Relaxed structures from a DFT study of Sb on Al's site in AlP (F-43m); neutral

They can include metastable forms, forms that only their symmetry keeps from distorting, and reference structures, such as a clean host or a free molecule. Many lattices were held, and may come from another functional.

A supercell with the defect (31 Al, 32 P and 1 Sb atoms), relaxed in r2SCAN:
64
Lattice="0 10.945 0 -10.945 0 0 0 0 10.945" pbc="T T T"
Al -8.161 2.775 0
Al -2.774 2.775 0.01
Al -10.94 5.468 0.005
Al -5.468 5.469 0.005
Al -8.162 8.162 0.01
Al -2.774 8.162 0
Sb -10.942 10.943 0.003
Al -5.467 10.941 0.005
P -4.101 1.365 1.374
P -6.816 4.12 1.379
P -1.364 4.101 1.374
P -9.571 6.835 1.374
P -4.119 6.817 1.379
P -6.835 9.572 1.374
P -9.411 1.525 1.534
P -1.524 9.412 1.533
Al -5.467 2.735 2.743
Al -8.201 5.468 2.743
Al -2.734 5.468 2.743
Al -5.468 8.202 2.743
Al -2.774 0.001 2.784
Al 0 2.775 2.784
Al -10.935 8.162 2.783
Al -8.162 10.937 2.783
P -6.816 1.37 4.129
P -1.364 1.365 4.11
P -9.566 4.12 4.129
P -4.099 4.1 4.109
P -6.836 6.836 4.109
P -1.369 6.817 4.128
P -9.571 9.572 4.11
P -4.119 9.566 4.129
Al -8.201 2.735 5.477
Al -2.734 2.734 5.477
Al -10.94 5.469 5.477
Al -5.467 5.468 5.477
Al -8.201 8.202 5.477
Al -2.734 8.202 5.477
Al -10.94 10.941 5.477
Al -5.468 10.941 5.477
P -9.571 1.365 6.844
P -4.12 1.37 6.825
P -6.836 4.1 6.845
P -1.369 4.12 6.825
P -9.566 6.817 6.825
P -4.1 6.836 6.845
P -6.816 9.566 6.825
P -1.364 9.571 6.844
Al -8.161 0.001 8.171
Al -5.468 2.734 8.211
Al -10.935 2.775 8.17
Al -8.201 5.468 8.211
Al -2.734 5.468 8.211
Al -5.467 8.202 8.211
Al 0 8.162 8.171
Al -2.775 10.936 8.17
P -1.527 1.527 9.418
P -9.411 9.412 9.421
P -6.835 1.365 9.58
P -9.571 4.101 9.58
P -4.12 4.12 9.575
P -6.816 6.817 9.575
P -1.364 6.835 9.58
P -4.101 9.571 9.58

A supercell with the defect (107 Al, 108 P and 1 Sb atoms), relaxed in r2SCAN:
216
Lattice="0 16.4175 0 -16.4175 0 0 0 0 16.4175" pbc="T T T"
Al -8.211 2.737 0.001
Al -13.642 2.775 0.025
Al -2.809 2.798 0.006
Al -10.926 5.492 0.002
Al -5.5 5.501 0.003
Al -0.006 5.47 0.006
Al -13.68 8.206 0.001
Al -8.204 8.214 0.002
Al -2.739 8.207 0
Al -10.917 10.917 0.003
Al -13.62 13.609 0.006
Al -8.211 13.679 0
Al -10.947 16.412 0.006
P -9.579 1.367 1.37
P -4.118 1.375 1.37
P -12.28 4.138 1.38
P -6.847 4.109 1.37
P -1.376 4.103 1.376
P -15.051 6.839 1.37
P -4.109 6.845 1.372
P -9.565 6.852 1.374
P -12.308 9.57 1.37
P -6.839 9.578 1.371
P -1.368 9.574 1.367
P -15.042 12.299 1.37
P -9.573 12.308 1.372
P -4.111 12.307 1.365
P -12.314 15.042 1.376
P -6.843 15.05 1.367
P -1.445 14.973 1.444
P -14.877 1.541 1.603
Al -8.211 0 2.739
Al -10.934 2.74 2.745
Al -5.483 2.742 2.742
Al -13.677 5.483 2.745
Al -8.207 5.477 2.742
Al -2.741 5.478 2.741
Al -10.94 8.21 2.742
Al -5.471 8.214 2.739
Al 0 8.207 2.739
Al -13.675 10.934 2.742
Al -8.204 10.946 2.739
Al -2.733 10.946 2.733
Al -10.939 13.676 2.741
Al -5.472 13.684 2.733
Al -2.758 0.024 2.758
Al -0.006 2.798 2.809
Al -16.393 13.66 2.758
Al -13.62 16.411 2.809
P -12.266 1.374 4.15
P -6.846 1.369 4.109
P -1.37 1.375 4.118
P -9.571 4.11 4.112
P -4.108 4.106 4.108
P -15.043 4.151 4.15
P -12.307 6.846 4.112
P -6.839 6.845 4.107
P -1.372 6.845 4.109
P -15.048 9.571 4.109
P -9.572 9.579 4.107
P -4.103 9.583 4.103
P -12.312 12.31 4.108
P -6.835 12.315 4.103
P -1.365 12.307 4.111
P -15.042 15.047 4.118
P -9.573 15.046 4.109
P -4.111 15.053 4.111
Al -16.415 0.003 5.48
Al -5.478 0.003 5.478
Al -13.676 2.742 5.48
Al -8.209 2.74 5.479
Al -2.742 2.742 5.483
Al -10.943 5.474 5.478
Al -5.474 5.477 5.474
Al -0.003 5.501 5.5
Al -13.678 8.209 5.479
Al -8.208 8.21 5.475
Al -2.739 8.214 5.471
Al -16.414 10.939 5.478
Al -10.941 10.943 5.474
Al -5.471 10.947 5.471
Al -13.675 13.675 5.483
Al -8.204 13.678 5.471
Al -2.733 13.684 5.472
Al -10.917 16.415 5.5
P -15.047 1.371 6.844
P -4.109 1.369 6.846
P -12.31 4.108 6.848
P -6.842 4.109 6.842
P -1.37 4.109 6.847
P -9.575 6.842 6.843
P -4.107 6.845 6.839
P -12.308 9.576 6.842
P -6.839 9.579 6.839
P -1.371 9.578 6.839
P -15.048 12.309 6.846
P -9.572 12.311 6.839
P -4.103 12.315 6.835
P -12.308 15.047 6.847
P -6.839 15.047 6.839
P -1.368 15.05 6.843
P -9.566 1.374 6.857
P -15.044 6.851 6.857
Al -13.68 -0.001 8.211
Al -2.739 0 8.211
Al -10.947 2.737 8.216
Al -5.479 2.74 8.209
Al -0.001 2.737 8.211
Al -13.68 5.471 8.216
Al -8.212 5.473 8.212
Al -2.742 5.477 8.207
Al -10.945 8.206 8.212
Al -5.475 8.21 8.208
Al -0.002 8.214 8.204
Al -13.678 10.939 8.209
Al -8.208 10.943 8.208
Al -2.739 10.946 8.204
Al -10.94 13.676 8.207
Al -5.471 13.678 8.204
Al 0 13.679 8.211
Al -8.204 16.416 8.204
P -12.316 1.367 9.582
P -6.857 1.374 9.566
P -1.37 1.367 9.579
P -15.05 4.101 9.582
P -9.581 4.106 9.581
P -4.112 4.11 9.571
P -12.312 6.837 9.581
P -6.843 6.842 9.575
P -1.374 6.852 9.565
P -15.044 9.561 9.566
P -9.575 9.574 9.575
P -4.107 9.579 9.572
P -12.307 12.306 9.571
P -6.839 12.311 9.572
P -1.372 12.308 9.573
P -15.051 15.048 9.579
P -9.565 15.043 9.565
P -4.109 15.046 9.573
Al -8.216 2.737 10.947
Al -2.745 2.74 10.934
Al -5.478 5.474 10.943
Al -0.002 5.491 10.926
Al -13.68 8.202 10.947
Al -8.212 8.206 10.945
Al -2.742 8.21 10.94
Al -10.943 10.94 10.943
Al -5.474 10.943 10.941
Al -0.003 10.917 10.917
Al -13.677 13.672 10.934
Al -8.207 13.676 10.94
Al -2.741 13.676 10.939
Al -10.926 16.415 10.926
Al -5.5 16.415 10.917
Al -0.006 16.412 10.947
Al -13.69 2.728 10.955
Al -10.95 5.467 10.95
P -15.061 1.357 12.331
P -9.582 1.367 12.316
P -4.15 1.374 12.266
P -12.32 4.097 12.32
P -6.848 4.108 12.31
P -1.381 4.138 12.28
P -15.05 6.836 12.316
P -9.581 6.837 12.312
P -4.112 6.846 12.307
P -12.31 9.569 12.31
P -6.842 9.576 12.308
P -1.37 9.57 12.308
P -15.044 12.268 12.266
P -9.572 12.306 12.307
P -4.108 12.31 12.312
P -12.28 15.037 12.28
P -6.847 15.047 12.308
P -1.376 15.042 12.314
Al -0.025 2.775 13.642
Al -0.007 13.609 13.62
Al -13.643 16.392 13.642
Al -2.809 16.411 13.62
Al -8.211 -0.001 13.68
Al -10.955 2.728 13.69
Al -5.48 2.742 13.676
Al -13.69 5.462 13.69
Al -8.216 5.471 13.68
Al -2.745 5.483 13.677
Al -10.947 8.202 13.68
Al -5.479 8.209 13.678
Al -0.001 8.206 13.68
Al -13.676 10.938 13.676
Al -8.209 10.939 13.678
Al -2.743 10.934 13.675
Al -10.934 13.672 13.677
Al -5.483 13.675 13.675
P -1.603 1.54 14.877
P -14.878 14.815 14.878
P -6.844 1.371 15.047
P -4.15 4.151 15.044
P -6.857 6.851 15.044
P -15.047 9.574 15.047
P -9.566 9.561 15.044
P -4.109 9.571 15.048
P -12.266 12.268 15.044
P -6.846 12.309 15.048
P -1.37 12.299 15.042
P -4.118 15.047 15.042
P -12.331 1.357 15.061
P -15.061 4.086 15.061
P -9.582 4.101 15.05
P -12.316 6.836 15.05
P -1.37 6.839 15.051
P -9.579 15.048 15.051
Sb -16.348 0.07 16.349
Al -5.481 0.003 16.415
Al -16.415 10.937 16.415
Al -5.478 10.939 16.414
Al -2.758 13.66 16.393

A supercell with the defect (107 Al, 108 P and 1 Sb atoms), relaxed in r2SCAN:
216
Lattice="0 16.4175 0 -16.4175 0 0 0 0 16.4175" pbc="T T T"
Al -10.942 0 0
Al -5.475 0 0
Sb 0 0 0
Al -8.209 2.738 0
Al -2.786 2.787 0.002
Al -5.493 5.494 0.002
Al 0 5.475 0
Al -13.679 8.209 0
Al -8.209 8.209 0
Al -2.738 8.209 0
Al -10.924 10.924 0.002
Al 0 10.942 0
Al -13.631 13.631 0.002
Al -8.209 13.679 0
P -9.577 1.369 1.369
P -4.107 1.37 1.37
P -12.279 4.139 1.374
P -6.844 4.107 1.37
P -1.37 4.107 1.37
P -15.049 6.841 1.369
P -4.107 6.844 1.37
P -9.567 6.85 1.373
P -12.31 9.574 1.37
P -6.85 9.567 1.373
P -1.369 9.576 1.369
P -15.048 12.311 1.37
P -9.574 12.31 1.37
P -4.139 12.279 1.374
P -12.311 15.048 1.37
P -6.841 15.049 1.369
P -14.88 1.538 1.538
P -1.538 14.88 1.538
Al -8.209 0 2.738
Al -10.937 2.74 2.74
Al -5.477 2.739 2.738
Al -13.677 5.48 2.74
Al -8.208 5.475 2.74
Al -2.738 5.477 2.738
Al -10.943 8.21 2.74
Al -5.475 8.208 2.74
Al 0 8.209 2.738
Al -13.679 10.941 2.738
Al -8.21 10.943 2.74
Al -2.74 10.938 2.74
Al -10.94 13.679 2.738
Al -5.48 13.677 2.74
Al -2.786 0.002 2.786
Al -0.002 2.787 2.786
Al -16.415 13.631 2.786
Al -13.631 16.416 2.786
P -12.279 1.373 4.139
P -6.844 1.37 4.107
P -1.37 1.37 4.107
P -15.044 4.139 4.139
P -9.573 4.108 4.109
P -4.105 4.105 4.105
P -12.309 6.844 4.109
P -6.841 6.841 4.107
P -1.37 6.844 4.107
P -15.048 9.574 4.107
P -9.577 9.577 4.107
P -4.109 9.573 4.109
P -12.313 12.313 4.105
P -6.844 12.309 4.109
P -1.374 12.279 4.139
P -15.048 15.048 4.107
P -9.574 15.048 4.107
P -4.139 15.044 4.139
Al -10.924 -0.002 5.493
Al -5.493 0.002 5.493
Al 0 0 5.475
Al -13.677 2.74 5.48
Al -8.208 2.74 5.475
Al -2.738 2.739 5.477
Al -10.943 5.474 5.474
Al -5.473 5.473 5.473
Al -0.002 5.494 5.493
Al -13.678 8.21 5.475
Al -8.209 8.209 5.474
Al -2.74 8.208 5.475
Al -16.416 10.924 5.493
Al -10.944 10.944 5.473
Al -5.474 10.943 5.474
Al -13.679 13.679 5.477
Al -8.21 13.678 5.475
Al -2.74 13.677 5.48
P -15.049 1.369 6.841
P -4.107 1.37 6.844
P -12.309 4.108 6.844
P -6.841 4.107 6.841
P -1.37 4.107 6.844
P -9.576 6.842 6.842
P -4.107 6.841 6.841
P -12.31 9.577 6.841
P -6.842 9.576 6.842
P -15.048 12.31 6.844
P -9.577 12.31 6.841
P -4.109 12.309 6.844
P -12.31 15.048 6.844
P -1.369 15.049 6.841
P -9.567 1.373 6.85
P -15.044 6.85 6.85
P -1.373 9.567 6.85
P -6.85 15.044 6.85
Al -13.679 0 8.209
Al -8.209 0 8.209
Al -2.738 0 8.209
Al -10.943 2.74 8.21
Al -5.475 2.74 8.208
Al 0 2.738 8.209
Al -13.678 5.475 8.21
Al -8.209 5.474 8.209
Al -2.74 5.475 8.208
Al -10.944 8.209 8.209
Al -5.474 8.209 8.209
Al 0 8.209 8.209
Al -13.678 10.943 8.208
Al -8.209 10.944 8.209
Al -2.74 10.943 8.21
Al -10.943 13.678 8.208
Al -5.475 13.678 8.21
Al 0 13.679 8.209
P -12.31 1.37 9.574
P -6.85 1.373 9.567
P -1.369 1.369 9.577
P -15.048 4.107 9.574
P -9.577 4.107 9.577
P -4.109 4.108 9.573
P -12.31 6.841 9.577
P -6.842 6.842 9.576
P -1.373 6.85 9.567
P -15.044 9.567 9.567
P -9.576 9.576 9.576
P -4.107 9.577 9.577
P -12.309 12.309 9.573
P -6.841 12.31 9.577
P -1.37 12.31 9.574
P -15.049 15.049 9.577
P -9.567 15.044 9.567
P -4.107 15.048 9.574
Al -10.924 0.002 10.924
Al -5.493 -0.002 10.924
Al 0 0 10.942
Al -13.679 2.739 10.94
Al -8.21 2.74 10.943
Al -2.74 2.74 10.937
Al -16.416 5.494 10.924
Al -10.944 5.473 10.944
Al -5.474 5.474 10.943
Al -13.678 8.208 10.943
Al -8.209 8.209 10.943
Al -2.74 8.21 10.943
Al -10.943 10.943 10.943
Al -5.473 10.944 10.944
Al -0.002 10.924 10.924
Al -13.677 13.677 10.937
Al -8.208 13.678 10.943
Al -2.738 13.679 10.94
P -15.048 1.37 12.311
P -9.574 1.37 12.31
P -4.139 1.373 12.279
P -12.313 4.105 12.313
P -6.844 4.108 12.309
P -1.374 4.139 12.279
P -15.048 6.844 12.31
P -9.577 6.841 12.31
P -4.109 6.844 12.309
P -12.309 9.573 12.309
P -6.841 9.577 12.31
P -1.37 9.574 12.31
P -15.044 12.279 12.279
P -9.573 12.309 12.309
P -4.105 12.313 12.313
P -12.279 15.044 12.279
P -6.844 15.048 12.31
P -1.37 15.048 12.311
Al -13.631 0.002 13.631
Al -16.415 2.787 13.631
Al -0.002 13.631 13.631
Al -2.786 16.416 13.631
Al -8.209 0 13.679
Al -10.94 2.739 13.679
Al -5.48 2.74 13.677
Al -13.679 5.477 13.679
Al -8.21 5.475 13.678
Al -2.74 5.48 13.677
Al -10.943 8.208 13.678
Al -5.475 8.21 13.678
Al 0 8.209 13.679
Al -13.677 10.938 13.677
Al -8.208 10.943 13.678
Al -2.738 10.941 13.679
Al -10.937 13.677 13.677
Al -5.477 13.679 13.679
P -1.538 1.538 14.88
P -14.88 14.88 14.88
P -12.311 1.37 15.048
P -6.841 1.369 15.049
P -15.048 4.107 15.048
P -9.574 4.107 15.048
P -4.139 4.139 15.044
P -12.31 6.844 15.048
P -1.369 6.841 15.049
P -6.85 6.85 15.044
P -15.049 9.576 15.049
P -9.567 9.567 15.044
P -4.107 9.574 15.048
P -12.279 12.279 15.044
P -6.844 12.31 15.048
P -1.37 12.311 15.048
P -9.577 15.049 15.049
P -4.107 15.048 15.048
Al -13.631 2.787 16.415
Al -10.924 5.494 16.416
Al -5.493 10.924 16.416
Al -2.786 13.631 16.415

A supercell with the defect (31 Al, 32 P and 1 Sb atoms), relaxed in HSE06 with r2SCAN's correction to the forces for the k-mesh:
64
Lattice="0 10.9393 0 -10.9393 0 0 0 0 10.9393" pbc="T T T"
Al -8.169 2.77 0.016
Al -2.797 2.781 0.013
Al -5.458 5.482 0.004
Al -0.004 5.46 0.005
Al -8.159 8.143 0.013
Al -5.479 10.934 0.005
P -4.116 1.366 1.373
P -6.813 4.127 1.377
P -1.376 4.096 1.376
P -9.573 6.823 1.373
P -4.098 6.841 1.371
P -1.423 9.516 1.423
P -6.843 9.564 1.376
P -9.415 1.525 1.573
Al -2.749 0.017 2.749
Al -5.474 2.739 2.745
Al -8.201 5.466 2.745
Al -2.736 5.475 2.737
Al -10.923 8.191 2.748
Al -5.464 8.203 2.737
Al -0.013 2.78 2.797
Al -8.159 10.927 2.797
P -6.818 1.372 4.132
P -1.373 1.366 4.116
P -9.567 4.121 4.132
P -4.103 4.106 4.104
P -6.833 6.835 4.104
P -1.37 6.842 4.098
P -9.573 9.567 4.116
P -4.098 9.569 4.098
Al -8.211 2.728 5.481
Al -2.745 2.738 5.474
Al -5.474 5.465 5.474
Al -0.004 5.482 5.457
Al -8.201 8.194 5.473
Al -2.737 8.203 5.464
Al -5.458 10.935 5.457
Al -0.005 10.934 5.479
P -4.132 1.372 6.817
P -6.844 4.095 6.844
P -1.377 4.127 6.812
P -9.567 6.807 6.818
P -4.104 6.835 6.833
P -6.813 9.562 6.813
P -1.375 9.563 6.843
P -9.581 1.358 6.853
Al -5.481 2.728 8.211
Al -0.016 2.77 8.169
Al -8.211 5.458 8.211
Al -2.745 5.465 8.201
Al -0.013 8.142 8.159
Al -5.474 8.194 8.201
Al -8.169 10.923 8.169
Al -2.798 10.926 8.158
P -1.576 1.526 9.413
P -9.415 9.366 9.415
P -6.853 1.358 9.581
P -9.581 4.086 9.581
P -4.132 4.122 9.568
P -6.818 6.808 9.567
P -1.373 6.823 9.573
P -4.116 9.566 9.573
Sb -10.86 0.083 10.856
Al -2.749 8.19 10.923

A supercell with the defect (31 Al, 32 P and 1 Sb atoms), relaxed in HSE06 with r2SCAN's correction to the forces for the k-mesh:
64
Lattice="0 10.9393 0 -10.9393 0 0 0 0 10.9393" pbc="T T T"
Al -5.469 0.001 -0.001
Sb 0.001 0.001 -0.001
Al -2.776 2.777 0.005
Al -5.469 5.47 -0.001
Al 0.001 5.47 -0.001
Al -8.162 8.163 0.005
P -4.104 1.368 1.369
P -6.819 4.121 1.374
P -1.369 4.103 1.369
P -9.571 6.835 1.369
P -4.122 6.818 1.374
P -6.836 9.57 1.369
P -9.418 1.521 1.522
P -1.522 9.417 1.522
Al -5.469 2.737 2.736
Al -8.202 5.47 2.736
Al -2.736 5.47 2.736
Al -5.469 8.203 2.736
Al -2.776 0.006 2.776
Al -0.005 2.777 2.776
Al -10.934 8.163 2.776
Al -8.162 10.935 2.776
P -6.819 1.373 4.122
P -1.369 1.368 4.104
P -9.566 4.121 4.122
P -4.103 4.102 4.103
P -6.838 6.837 4.103
P -1.374 6.818 4.122
P -9.571 9.57 4.104
P -4.122 9.565 4.122
Al -5.469 0.001 5.469
Al 0.001 0.001 5.469
Al -8.202 2.737 5.469
Al -2.736 2.737 5.469
Al -5.469 5.47 5.469
Al 0.001 5.47 5.469
Al -8.202 8.203 5.469
Al -2.736 8.203 5.469
P -9.571 1.368 6.836
P -4.122 1.373 6.819
P -6.838 4.102 6.838
P -1.374 4.121 6.819
P -9.566 6.818 6.819
P -4.103 6.837 6.838
P -6.819 9.565 6.819
P -1.369 9.57 6.836
Al -8.162 0.006 8.162
Al -5.469 2.737 8.202
Al -10.934 2.777 8.162
Al -8.202 5.47 8.202
Al -2.736 5.47 8.202
Al -5.469 8.203 8.202
Al -0.005 8.163 8.162
Al -2.776 10.935 8.162
P -1.522 1.521 9.418
P -9.418 9.417 9.418
P -6.836 1.368 9.571
P -9.571 4.103 9.571
P -4.122 4.121 9.566
P -6.819 6.818 9.566
P -1.369 6.835 9.571
P -4.104 9.57 9.571
Al -8.162 2.777 10.934
Al -2.776 8.163 10.934

A supercell with the defect (31 Al, 32 P and 1 Sb atoms), relaxed in PBEsol with r2SCAN's correction to the forces for the k-mesh:
64
Lattice="0 10.9427 0 -10.9427 0 0 0 0 10.9427" pbc="T T T"
Al -8.167 2.776 0.003
Al -2.792 2.779 0.014
Al -5.461 5.482 0
Al -0.003 5.464 0.004
Al -8.164 8.152 0.014
Al -5.478 10.939 0.004
P -4.114 1.366 1.373
P -6.816 4.127 1.375
P -1.375 4.099 1.375
P -9.576 6.828 1.373
P -4.108 6.834 1.374
P -6.844 9.568 1.375
P -1.466 9.477 1.465
P -9.416 1.527 1.555
Al -5.474 2.739 2.742
Al -8.203 5.469 2.742
Al -2.739 5.475 2.739
Al -5.468 8.204 2.739
Al -2.761 0.013 2.762
Al -0.014 2.779 2.791
Al -10.929 8.182 2.761
Al -8.164 10.929 2.791
P -6.822 1.373 4.126
P -1.372 1.366 4.114
P -9.569 4.121 4.127
P -4.105 4.105 4.105
P -6.838 6.837 4.105
P -1.374 6.835 4.108
P -9.576 9.57 4.114
P -4.108 9.568 4.108
Al -5.461 0 5.461
Al -8.21 2.733 5.476
Al -2.741 2.739 5.474
Al -5.474 5.468 5.475
Al 0 5.482 5.461
Al -8.203 8.201 5.474
Al -2.739 8.204 5.468
Al -0.003 10.939 5.478
P -9.58 1.363 6.848
P -4.127 1.373 6.821
P -6.844 4.099 6.844
P -1.374 4.127 6.815
P -9.569 6.816 6.821
P -4.105 6.837 6.838
P -6.816 9.568 6.816
P -1.375 9.567 6.844
Al -5.475 2.732 8.21
Al -0.002 2.776 8.166
Al -8.21 5.467 8.21
Al -2.742 5.468 8.203
Al -5.474 8.201 8.203
Al -0.014 8.151 8.164
Al -8.167 10.94 8.167
Al -2.792 10.928 8.163
P -1.559 1.53 9.413
P -9.416 9.387 9.416
P -6.847 1.363 9.58
P -9.58 4.095 9.58
P -4.127 4.122 9.57
P -6.822 6.817 9.57
P -1.373 6.828 9.577
P -4.114 9.57 9.577
Sb -10.893 0.054 10.888
Al -2.761 8.181 10.929

A supercell with the defect (31 Al, 32 P and 1 Sb atoms), relaxed in PBEsol with r2SCAN's correction to the forces for the k-mesh:
64
Lattice="0 10.9427 0 -10.9427 0 0 0 0 10.9427" pbc="T T T"
Al -5.471 0 0
Sb 0 0 0
Al -2.778 2.779 0.008
Al -5.471 5.472 0
Al 0 5.472 0
Al -8.164 8.165 0.008
P -4.106 1.369 1.37
P -6.821 4.121 1.375
P -1.37 4.105 1.37
P -9.574 6.836 1.37
P -4.122 6.82 1.375
P -6.837 9.573 1.37
P -9.419 1.524 1.525
P -1.525 9.418 1.525
Al -5.472 2.738 2.737
Al -8.204 5.471 2.737
Al -2.737 5.472 2.737
Al -5.47 8.205 2.737
Al -2.778 0.009 2.778
Al -0.008 2.779 2.778
Al -10.933 8.165 2.778
Al -8.164 10.934 2.778
P -6.821 1.374 4.122
P -1.37 1.369 4.106
P -9.569 4.121 4.122
P -4.104 4.103 4.104
P -6.84 6.839 4.104
P -1.375 6.82 4.122
P -9.574 9.573 4.106
P -4.122 9.568 4.122
Al -5.471 0 5.471
Al 0 0 5.471
Al -8.204 2.738 5.47
Al -2.737 2.738 5.472
Al -5.471 5.472 5.471
Al 0 5.472 5.471
Al -8.204 8.205 5.472
Al -2.737 8.205 5.47
P -9.574 1.369 6.837
P -4.122 1.374 6.821
P -6.84 4.103 6.84
P -1.375 4.121 6.821
P -9.569 6.82 6.821
P -4.104 6.839 6.84
P -6.821 9.568 6.821
P -1.37 9.573 6.837
Al -8.164 0.009 8.164
Al -5.47 2.738 8.204
Al -10.933 2.779 8.164
Al -8.204 5.472 8.204
Al -2.737 5.471 8.204
Al -5.472 8.205 8.204
Al -0.008 8.165 8.164
Al -2.778 10.934 8.164
P -1.525 1.524 9.419
P -9.419 9.418 9.419
P -6.837 1.369 9.574
P -9.574 4.105 9.574
P -4.122 4.121 9.569
P -6.821 6.82 9.569
P -1.37 6.836 9.574
P -4.106 9.573 9.574
Al -8.164 2.779 10.933
Al -2.778 8.165 10.933
